Relaxed structures: Pb5S2Se3

One point defect at a time was put into Pb5S2Se3: Se vacancy (site 1 of 2); Pb vacancy (next to 2 S and 4 Se). The perfect cell has 30 atoms. Its lattice was held, and the atoms relaxed.

Pb5S2Se3 (Immm), relaxed in r2SCAN:
{"group": "Immm", "cell": {"a": 4.306, "b": 6.105, "c": 21.564}, "sites": [["Pb", "2c", 0, 0, 0.5], ["Pb", "4i", 0, 0, 0.103], ["Pb", "4i", 0, 0, 0.296], ["S", "4j", 0, 0.5, 0.2997], ["Se", "2b", 0, 0.5, 0.5], ["Se", "4j", 0, 0.5, 0.102]]}

Pb5S2Se3 (Immm), relaxed in r2SCAN+rVV10:
{"group": "Immm", "cell": {"a": 4.283, "b": 6.069, "c": 21.43}, "sites": [["Pb", "2c", 0, 0, 0.5], ["Pb", "4i", 0, 0, 0.103], ["Pb", "4i", 0, 0, 0.296], ["S", "4j", 0, 0.5, 0.2998], ["Se", "2b", 0, 0.5, 0.5], ["Se", "4j", 0, 0.5, 0.102]]}

A neutral Se vacancy (site 1 of 2) in Pb5S2Se3 (Immm), 30-atom cell, relaxed in r2SCAN:
29
Lattice="4.3059 6.1051 0 8.6118 -6.1051 0 -2.1529 -3.0525 -10.7821" pbc="T T T"
Se 4.285 -3.071 -10.776
Se 0.021 -3.034 -10.776
Pb 4.306 0 -10.763
Se 6.459 -6.105 -8.598
Pb 2.153 -3.053 -8.598
Se 2.14 -0.011 -8.589
Se 6.472 0.011 -8.589
Pb 10.742 -3.068 -8.549
Pb 6.481 -3.037 -8.549
S 8.612 -3.053 -6.472
S 4.386 -3.055 -6.394
Pb 0.012 0.003 -6.379
Pb 4.306 0 -6.436
Pb 8.6 -0.003 -6.379
S 4.226 3.055 -6.394
Pb 2.153 -3.053 -4.362
Pb 6.451 -3.054 -4.372
Pb 2.161 3.054 -4.372
S 6.459 -6.105 -4.281
S 2.124 0.013 -4.303
S 6.488 -0.013 -4.303
Pb 8.604 -6.016 -2.213
Se 4.323 -3.116 -2.198
Pb 8.62 -0.089 -2.213
Pb 4.306 0 -2.23
Se 4.288 3.116 -2.198
Pb 6.637 -3.063 -0.116
Pb 10.587 -3.042 -0.116
Se 10.765 0 -0.012

A neutral Se vacancy (site 1 of 2) in Pb5S2Se3 (Immm), 30-atom cell, relaxed in PBEsol:
29
Lattice="4.2548 6.0315 0 8.5096 -6.0315 0 -2.1274 -3.0158 -10.6483" pbc="T T T"
Se 6.382 -6.032 -8.475
Se 2.08 -0.008 -8.52
Se 6.43 0.008 -8.52
Pb 2.127 -3.016 -8.436
Pb 6.391 -3.01 -8.445
Pb 10.629 -3.021 -8.445
S 8.51 -3.016 -6.384
Pb 8.506 -6.034 -6.297
S 4.306 -3.009 -6.334
Pb 4.255 0 -6.338
Pb 8.513 0.003 -6.297
S 4.203 3.009 -6.334
Pb 2.127 -3.016 -4.326
Pb 6.429 -3.018 -4.295
Pb 10.59 -3.013 -4.295
S 2.127 0.016 -4.265
S 6.382 -0.016 -4.265
S 6.382 -6.032 -4.237
Pb 8.509 -5.929 -2.192
Se 4.274 -3.091 -2.17
Pb 8.51 -0.102 -2.192
Pb 4.255 0 -2.199
Se 4.236 3.091 -2.17
Pb 6.483 -3.022 -0.077
Pb 10.536 -3.009 -0.077
Se 2.134 0.015 0
Se 6.376 -0.015 0
Se 10.637 0 -0.022
Pb 6.382 3.016 0.001

A neutral Se vacancy (site 1 of 2) in Pb5S2Se3 (Immm), 30-atom cell, relaxed in r2SCAN+rVV10:
29
Lattice="4.2825 6.0691 0 8.565 -6.0691 0 -2.1413 -3.0346 -10.715" pbc="T T T"
Se 4.272 -3.051 -10.712
Se 0.01 -3.018 -10.712
Pb 4.283 0 -10.71
Se 2.105 -0.009 -8.562
Se 6.46 0.009 -8.562
Se 6.424 -6.069 -8.537
Pb 2.141 -3.035 -8.503
Pb 6.437 -3.024 -8.496
Pb 10.693 -3.045 -8.496
S 4.344 -3.031 -6.367
S 8.565 -3.035 -6.424
Pb 4.283 0 -6.385
S 4.221 3.031 -6.367
Pb -0.001 -0.004 -6.342
Pb 8.566 0.004 -6.342
S 6.424 -6.069 -4.26
Pb 2.141 -3.035 -4.345
Pb 6.462 -3.037 -4.315
Pb 10.668 -3.033 -4.315
S 2.132 0.014 -4.286
S 6.433 -0.014 -4.286
Pb 8.563 -5.952 -2.202
Se 4.3 -3.107 -2.184
Pb 8.567 -0.117 -2.202
Pb 4.283 0 -2.213
Se 4.265 3.107 -2.184
Pb 6.553 -3.042 -0.103
Pb 10.577 -3.027 -0.103
Se 10.706 0 -0.021

A neutral Pb vacancy (next to 2 S and 4 Se) in Pb5S2Se3 (Immm), 30-atom cell, relaxed in r2SCAN:
29
Lattice="4.3059 6.1051 0 8.6118 -6.1051 0 -2.1529 -3.0525 -10.7821" pbc="T T T"
Se 4.306 -3.053 -10.776
Se 8.579 -3.061 -10.69
Se 0.033 -3.044 -10.69
Se 6.459 0 -8.723
Se 6.474 -6.115 -8.575
Pb 2.109 -3.058 -8.612
Pb 6.503 -3.047 -8.612
Se 2.138 0.009 -8.575
Pb 2.153 3.053 -8.605
S 8.604 -3.074 -6.441
Pb 4.302 -0.019 -6.357
Pb 8.615 0.019 -6.357
S 4.313 3.074 -6.441
S 4.306 -3.053 -6.344
Pb 0 0 -6.292
S 6.335 -6.109 -4.42
Pb 6.459 -3.112 -4.376
Pb 2.153 -2.994 -4.376
S 2.276 0.004 -4.42
Pb 2.153 3.053 -4.353
S 6.459 0 -4.277
Se 4.306 -3.053 -2.168
Se 8.64 -3.035 -2.183
Pb 8.663 -0.069 -2.25
Pb 4.254 0.069 -2.25
Se 4.278 3.035 -2.183
Pb 2.153 3.053 -0.075
Pb 6.481 -3.082 -0.043
Pb 6.437 3.082 -0.043

A neutral Pb vacancy (next to 2 S and 4 Se) in Pb5S2Se3 (Immm), 30-atom cell, relaxed in PBEsol:
29
Lattice="4.2548 6.0315 0 8.5096 -6.0315 0 -2.1274 -3.0158 -10.6483" pbc="T T T"
Se 0.027 -3.006 -10.574
Se 4.255 -3.016 -10.646
Se 8.483 -3.025 -10.574
Se 6.382 0 -8.594
Se 6.403 -6.039 -8.473
Pb 2.093 -3.02 -8.488
Pb 6.417 -3.012 -8.488
Se 2.106 0.007 -8.473
Pb 2.127 3.016 -8.487
S 8.512 -3.031 -6.372
S 4.253 3.031 -6.372
S 4.255 -3.016 -6.304
Pb 4.259 -0.016 -6.283
Pb 8.505 0.016 -6.283
Pb 0 0 -6.204
S 6.276 -6.037 -4.352
S 2.234 0.005 -4.352
Pb 6.386 -3.067 -4.318
Pb 2.124 -2.964 -4.318
Pb 2.127 3.016 -4.3
S 6.382 0 -4.231
Se 8.524 -3.02 -2.162
Pb 8.564 -0.067 -2.212
Pb 4.2 0.067 -2.212
Se 4.24 3.02 -2.162
Se 4.255 -3.016 -2.149
Pb 2.127 3.016 -0.065
Pb 6.41 -3.046 -0.04
Pb 6.355 3.046 -0.04

A neutral Pb vacancy (next to 2 S and 4 Se) in Pb5S2Se3 (Immm), 30-atom cell, relaxed in r2SCAN+rVV10:
29
Lattice="4.2825 6.0691 0 8.565 -6.0691 0 -2.1413 -3.0346 -10.715" pbc="T T T"
Se 4.283 -3.035 -10.713
Se 0.021 -3.025 -10.646
Se 8.544 -3.044 -10.646
Se 6.424 0 -8.653
Pb 2.101 -3.039 -8.552
Pb 6.464 -3.03 -8.552
Pb 2.141 3.035 -8.55
Se 6.442 -6.077 -8.523
Se 2.123 0.008 -8.523
S 8.564 -3.052 -6.41
S 4.284 3.052 -6.41
S 4.283 -3.035 -6.332
Pb 4.281 -0.018 -6.319
Pb 8.566 0.018 -6.319
Pb 0 0 -6.241
S 6.317 -6.073 -4.374
S 2.248 0.004 -4.374
Pb 6.428 -3.09 -4.344
Pb 2.137 -2.979 -4.344
S 6.424 0 -4.253
Pb 2.141 3.035 -4.322
Se 4.283 -3.035 -2.161
Se 8.585 -3.044 -2.174
Pb 8.621 -0.071 -2.226
Pb 4.226 0.071 -2.226
Se 4.262 3.044 -2.174
Pb 2.141 3.035 -0.07
Pb 6.45 -3.067 -0.042
Pb 6.397 3.067 -0.042
